Relaxed structures: Ni5Ge3

Biaxial strain was applied to Ni5Ge3 in the (100) plane. Positive strain is tensile. The atoms and the rest of the lattice relaxed, so that the only stress is the imposed one.

Ni5Ge3 (C2/c), relaxed in LAK (VASP):
{"group": "C2/c", "cell": {"a": 10.905, "b": 6.786, "c": 6.419, "beta": 121.07}, "sites": [["Ge", "4e", 0, 0.1045, 0.25], ["Ge", "8f", 0.1525, 0.4334, 0.0504], ["Ni", "4d", 0.25, 0.25, 0.5], ["Ni", "8f", 0.0734, 0.2588, 0.6463], ["Ni", "8f", 0.1723, 0.0869, 0.084]]}

Ni5Ge3 (C2/c), relaxed in PBE (SIESTA):
{"group": "C2/c", "cell": {"a": 10.885, "b": 6.779, "c": 6.401, "beta": 120.84}, "sites": [["Ge", "4e", 0, 0.1068, 0.25], ["Ge", "8f", 0.149, 0.4346, 0.0478], ["Ni", "4d", 0.25, 0.25, 0.5], ["Ni", "8f", 0.0749, 0.2533, 0.65], ["Ni", "8f", 0.1737, 0.0865, 0.0853]]}

Ni5Ge3 (C2/c), -1% biaxial strain in the (100) plane, relaxed in PBEsol (GPAW):
{"group": "C2/c", "cell": {"a": 10.746, "b": 6.592, "c": 6.225, "beta": 120.36}, "sites": [["Ge", "4e", 0, 0.1045, 0.25], ["Ge", "8f", 0.1475, 0.4358, 0.0464], ["Ni", "4d", 0.25, 0.25, 0.5], ["Ni", "8f", 0.0735, 0.2526, 0.6472], ["Ni", "8f", 0.1749, 0.0869, 0.0861]]}

Ni5Ge3 (C2/c), -1% biaxial strain in the (100) plane, relaxed in PBE (SIESTA):
{"group": "C2/c", "cell": {"a": 10.934, "b": 6.71, "c": 6.337, "beta": 120.35}, "sites": [["Ge", "4e", 0, 0.1057, 0.25], ["Ge", "8f", 0.147, 0.4355, 0.0464], ["Ni", "4d", 0.25, 0.25, 0.5], ["Ni", "8f", 0.074, 0.2517, 0.648], ["Ni", "8f", 0.1754, 0.0869, 0.0862]]}

Ni5Ge3 (C2/c), -2% biaxial strain in the (100) plane, relaxed in PBEsol (GPAW):
{"group": "C2/c", "cell": {"a": 10.8, "b": 6.525, "c": 6.162, "beta": 119.83}, "sites": [["Ge", "4e", 0, 0.1035, 0.25], ["Ge", "8f", 0.1463, 0.4364, 0.0456], ["Ni", "4d", 0.25, 0.25, 0.5], ["Ni", "8f", 0.0729, 0.252, 0.6465], ["Ni", "8f", 0.1756, 0.0868, 0.0864]]}

Ni5Ge3 (C2/c), -2% biaxial strain in the (100) plane, relaxed in PBE (SIESTA):
{"group": "C2/c", "cell": {"a": 10.995, "b": 6.643, "c": 6.273, "beta": 119.79}, "sites": [["Ge", "4e", 0, 0.1043, 0.25], ["Ge", "8f", 0.1459, 0.4363, 0.0462], ["Ni", "4d", 0.25, 0.25, 0.5], ["Ni", "8f", 0.0733, 0.2512, 0.6472], ["Ni", "8f", 0.1758, 0.0867, 0.0861]]}

Ni5Ge3 (C2/c), -3% biaxial strain in the (100) plane, relaxed in PBEsol (GPAW):
{"group": "C2/c", "cell": {"a": 10.859, "b": 6.459, "c": 6.099, "beta": 119.26}, "sites": [["Ge", "4e", 0, 0.1028, 0.25], ["Ge", "8f", 0.1452, 0.4369, 0.0449], ["Ni", "4d", 0.25, 0.25, 0.5], ["Ni", "8f", 0.0725, 0.2516, 0.6461], ["Ni", "8f", 0.1761, 0.0863, 0.0866]]}

Ni5Ge3 (C2/c), -3% biaxial strain in the (100) plane, relaxed in LAK (VASP):
{"group": "C2/c", "cell": {"a": 11.055, "b": 6.585, "c": 6.223, "beta": 119.41}, "sites": [["Ge", "4e", 0, 0.099, 0.25], ["Ge", "8f", 0.1472, 0.4357, 0.0466], ["Ni", "4d", 0.25, 0.25, 0.5], ["Ni", "8f", 0.0707, 0.254, 0.6428], ["Ni", "8f", 0.1766, 0.0859, 0.0873]]}

Ni5Ge3 (C2/c), -3% biaxial strain in the (100) plane, relaxed in PBE (SIESTA):
{"group": "C2/c", "cell": {"a": 11.056, "b": 6.575, "c": 6.209, "beta": 119.24}, "sites": [["Ge", "4e", 0, 0.1047, 0.25], ["Ge", "8f", 0.1449, 0.4364, 0.0458], ["Ni", "4d", 0.25, 0.25, 0.5], ["Ni", "8f", 0.0729, 0.251, 0.6475], ["Ni", "8f", 0.1761, 0.0856, 0.0858]]}

Ni5Ge3 (C2/c), -3% biaxial strain in the (100) plane, other dimensions held, relaxed in PBEsol (GPAW):
{"group": "C2/c", "cell": {"a": 10.612, "b": 6.459, "c": 6.099, "beta": 120.11}, "sites": [["Ge", "4e", 0, 0.1066, 0.25], ["Ge", "8f", 0.145, 0.4369, 0.0451], ["Ni", "4d", 0.25, 0.25, 0.5], ["Ni", "8f", 0.0746, 0.2501, 0.6498], ["Ni", "8f", 0.1753, 0.0869, 0.0861]]}

Ni5Ge3 (C2/c), -3% biaxial strain in the (100) plane, other dimensions held, relaxed in PBE (SIESTA):
{"group": "C2/c", "cell": {"a": 10.8, "b": 6.575, "c": 6.209, "beta": 120.07}, "sites": [["Ge", "4e", 0, 0.1079, 0.25], ["Ge", "8f", 0.1456, 0.4362, 0.0455], ["Ni", "4d", 0.25, 0.25, 0.5], ["Ni", "8f", 0.0756, 0.251, 0.6518], ["Ni", "8f", 0.1739, 0.0854, 0.0862]]}
